Relaxed structures: MgZr3

In MgZr3, every Mg atom was replaced by Al, Zn or Ag. Each began in the structure of MgZr3, and the atoms and the lattice relaxed within its symmetry.

MgZr3 (P-6m2), relaxed in PBEsol (our DFT code):
{"group": "P-6m2", "cell": {"a": 3.137, "c": 10.477}, "sites": [["Mg", "1a", 0, 0, 0], ["Zr", "1b", 0, 0, 0.5], ["Zr", "2h", "1/3", "2/3", 0.2565]]}

MgZr3 (P-6m2), relaxed in LDA (VASP):
{"group": "P-6m2", "cell": {"a": 3.095, "c": 10.425}, "sites": [["Mg", "1a", 0, 0, 0], ["Zr", "1b", 0, 0, 0.5], ["Zr", "2h", "1/3", "2/3", 0.2553]]}

MgZr3 (P-6m2), relaxed in MS-PBEl (VASP):
{"group": "P-6m2", "cell": {"a": 3.195, "c": 10.559}, "sites": [["Mg", "1a", 0, 0, 0], ["Zr", "1b", 0, 0, 0.5], ["Zr", "2h", "1/3", "2/3", 0.2575]]}

MgZr3 (P-6m2), relaxed in HSE06 (our DFT code):
{"group": "P-6m2", "cell": {"a": 3.209, "c": 10.489}, "sites": [["Mg", "1a", 0, 0, 0], ["Zr", "1b", 0, 0, 0.5], ["Zr", "2h", "1/3", "2/3", 0.2587]]}

MgZr3 (P-6m2), relaxed in HISS+SOC (our DFT code):
{"group": "P-6m2", "cell": {"a": 3.232, "c": 10.479}, "sites": [["Mg", "1a", 0, 0, 0], ["Zr", "1b", 0, 0, 0.5], ["Zr", "2h", "1/3", "2/3", 0.2599]]}

MgZr3 (P-6m2), relaxed in WC (SIESTA):
{"group": "P-6m2", "cell": {"a": 3.144, "c": 10.521}, "sites": [["Mg", "1a", 0, 0, 0], ["Zr", "1b", 0, 0, 0.5], ["Zr", "2h", "1/3", "2/3", 0.2563]]}

AlZr3 (P-6m2), relaxed in r2SCAN (our DFT code):
{"group": "P-6m2", "cell": {"a": 3.185, "c": 10.015}, "sites": [["Al", "1a", 0, 0, 0], ["Zr", "1b", 0, 0, 0.5], ["Zr", "2h", "1/3", "2/3", 0.24]]}

AlZr3 (P-6m2), relaxed in PBEsol (our DFT code):
{"group": "P-6m2", "cell": {"a": 3.134, "c": 9.955}, "sites": [["Al", "1a", 0, 0, 0], ["Zr", "1b", 0, 0, 0.5], ["Zr", "2h", "1/3", "2/3", 0.2401]]}

AlZr3 (P-6m2), relaxed in LDA (VASP):
{"group": "P-6m2", "cell": {"a": 3.101, "c": 9.9}, "sites": [["Al", "1a", 0, 0, 0], ["Zr", "1b", 0, 0, 0.5], ["Zr", "2h", "1/3", "2/3", 0.24]]}

AlZr3 (P-6m2), relaxed in MS-PBEl (VASP):
{"group": "P-6m2", "cell": {"a": 3.185, "c": 10.021}, "sites": [["Al", "1a", 0, 0, 0], ["Zr", "1b", 0, 0, 0.5], ["Zr", "2h", "1/3", "2/3", 0.2401]]}

AlZr3 (P-6m2), relaxed in HSE06 (our DFT code):
{"group": "P-6m2", "cell": {"a": 3.205, "c": 9.931}, "sites": [["Al", "1a", 0, 0, 0], ["Zr", "1b", 0, 0, 0.5], ["Zr", "2h", "1/3", "2/3", 0.2416]]}

AlZr3 (P-6m2), relaxed in HISS+SOC (our DFT code):
{"group": "P-6m2", "cell": {"a": 3.218, "c": 9.905}, "sites": [["Al", "1a", 0, 0, 0], ["Zr", "1b", 0, 0, 0.5], ["Zr", "2h", "1/3", "2/3", 0.2408]]}

AlZr3 (P-6m2), relaxed in WC (SIESTA):
{"group": "P-6m2", "cell": {"a": 3.141, "c": 9.987}, "sites": [["Al", "1a", 0, 0, 0], ["Zr", "1b", 0, 0, 0.5], ["Zr", "2h", "1/3", "2/3", 0.2402]]}

ZnZr3 (P-6m2), relaxed in PBEsol (our DFT code):
{"group": "P-6m2", "cell": {"a": 3.099, "c": 9.902}, "sites": [["Zn", "1a", 0, 0, 0], ["Zr", "1b", 0, 0, 0.5], ["Zr", "2h", "1/3", "2/3", 0.239]]}

ZnZr3 (P-6m2), relaxed in LDA (VASP):
{"group": "P-6m2", "cell": {"a": 3.058, "c": 9.849}, "sites": [["Zn", "1a", 0, 0, 0], ["Zr", "1b", 0, 0, 0.5], ["Zr", "2h", "1/3", "2/3", 0.2376]]}

ZnZr3 (P-6m2), relaxed in MS-PBEl (VASP):
{"group": "P-6m2", "cell": {"a": 3.156, "c": 9.92}, "sites": [["Zn", "1a", 0, 0, 0], ["Zr", "1b", 0, 0, 0.5], ["Zr", "2h", "1/3", "2/3", 0.2388]]}

ZnZr3 (P-6m2), relaxed in HSE06 (our DFT code):
{"group": "P-6m2", "cell": {"a": 3.184, "c": 9.923}, "sites": [["Zn", "1a", 0, 0, 0], ["Zr", "1b", 0, 0, 0.5], ["Zr", "2h", "1/3", "2/3", 0.2433]]}

ZnZr3 (P-6m2), relaxed in HISS+SOC (our DFT code):
{"group": "P-6m2", "cell": {"a": 3.209, "c": 9.87}, "sites": [["Zn", "1a", 0, 0, 0], ["Zr", "1b", 0, 0, 0.5], ["Zr", "2h", "1/3", "2/3", 0.2422]]}

ZnZr3 (P-6m2), relaxed in WC (SIESTA):
{"group": "P-6m2", "cell": {"a": 3.106, "c": 9.892}, "sites": [["Zn", "1a", 0, 0, 0], ["Zr", "1b", 0, 0, 0.5], ["Zr", "2h", "1/3", "2/3", 0.2379]]}

AgZr3 (P-6m2), relaxed in r2SCAN (our DFT code):
{"group": "P-6m2", "cell": {"a": 3.18, "c": 10.016}, "sites": [["Ag", "1a", 0, 0, 0], ["Zr", "1b", 0, 0, 0.5], ["Zr", "2h", "1/3", "2/3", 0.2433]]}

AgZr3 (P-6m2), relaxed in PBEsol (our DFT code):
{"group": "P-6m2", "cell": {"a": 3.103, "c": 10.03}, "sites": [["Ag", "1a", 0, 0, 0], ["Zr", "1b", 0, 0, 0.5], ["Zr", "2h", "1/3", "2/3", 0.2429]]}

AgZr3 (P-6m2), relaxed in LDA (VASP):
{"group": "P-6m2", "cell": {"a": 3.058, "c": 10.008}, "sites": [["Ag", "1a", 0, 0, 0], ["Zr", "1b", 0, 0, 0.5], ["Zr", "2h", "1/3", "2/3", 0.2419]]}

AgZr3 (P-6m2), relaxed in MS-PBEl (VASP):
{"group": "P-6m2", "cell": {"a": 3.172, "c": 10.017}, "sites": [["Ag", "1a", 0, 0, 0], ["Zr", "1b", 0, 0, 0.5], ["Zr", "2h", "1/3", "2/3", 0.2427]]}

AgZr3 (P-6m2), relaxed in HSE06 (our DFT code):
{"group": "P-6m2", "cell": {"a": 3.181, "c": 10.058}, "sites": [["Ag", "1a", 0, 0, 0], ["Zr", "1b", 0, 0, 0.5], ["Zr", "2h", "1/3", "2/3", 0.2463]]}

AgZr3 (P-6m2), relaxed in HISS+SOC (our DFT code):
{"group": "P-6m2", "cell": {"a": 3.205, "c": 10.034}, "sites": [["Ag", "1a", 0, 0, 0], ["Zr", "1b", 0, 0, 0.5], ["Zr", "2h", "1/3", "2/3", 0.2471]]}

AgZr3 (P-6m2), relaxed in WC (SIESTA):
{"group": "P-6m2", "cell": {"a": 3.111, "c": 10.057}, "sites": [["Ag", "1a", 0, 0, 0], ["Zr", "1b", 0, 0, 0.5], ["Zr", "2h", "1/3", "2/3", 0.2429]]}

AlZr3 (P-6m2), held on the lattice of MgZr3, relaxed in r2SCAN (our DFT code):
{"group": "P-6m2", "cell": {"a": 3.193, "c": 10.553}, "sites": [["Al", "1a", 0, 0, 0], ["Zr", "1b", 0, 0, 0.5], ["Zr", "2h", "1/3", "2/3", 0.238]]}

AlZr3 (P-6m2), held on the lattice of MgZr3, relaxed in PBEsol (our DFT code):
{"group": "P-6m2", "cell": {"a": 3.137, "c": 10.477}, "sites": [["Al", "1a", 0, 0, 0], ["Zr", "1b", 0, 0, 0.5], ["Zr", "2h", "1/3", "2/3", 0.2379]]}

AlZr3 (P-6m2), held on the lattice of MgZr3, relaxed in LDA (VASP):
{"group": "P-6m2", "cell": {"a": 3.096, "c": 10.422}, "sites": [["Al", "1a", 0, 0, 0], ["Zr", "1b", 0, 0, 0.5], ["Zr", "2h", "1/3", "2/3", 0.2368]]}

AlZr3 (P-6m2), held on the lattice of MgZr3, relaxed in MS-PBEl (VASP):
{"group": "P-6m2", "cell": {"a": 3.195, "c": 10.558}, "sites": [["Al", "1a", 0, 0, 0], ["Zr", "1b", 0, 0, 0.5], ["Zr", "2h", "1/3", "2/3", 0.2383]]}

AlZr3 (P-6m2), held on the lattice of MgZr3, relaxed in HSE06 (our DFT code):
{"group": "P-6m2", "cell": {"a": 3.209, "c": 10.489}, "sites": [["Al", "1a", 0, 0, 0], ["Zr", "1b", 0, 0, 0.5], ["Zr", "2h", "1/3", "2/3", 0.2401]]}

AlZr3 (P-6m2), held on the lattice of MgZr3, relaxed in HISS+SOC (our DFT code):
{"group": "P-6m2", "cell": {"a": 3.232, "c": 10.478}, "sites": [["Al", "1a", 0, 0, 0], ["Zr", "1b", 0, 0, 0.5], ["Zr", "2h", "1/3", "2/3", 0.2404]]}

AlZr3 (P-6m2), held on the lattice of MgZr3, relaxed in WC (SIESTA):
{"group": "P-6m2", "cell": {"a": 3.144, "c": 10.52}, "sites": [["Al", "1a", 0, 0, 0], ["Zr", "1b", 0, 0, 0.5], ["Zr", "2h", "1/3", "2/3", 0.238]]}
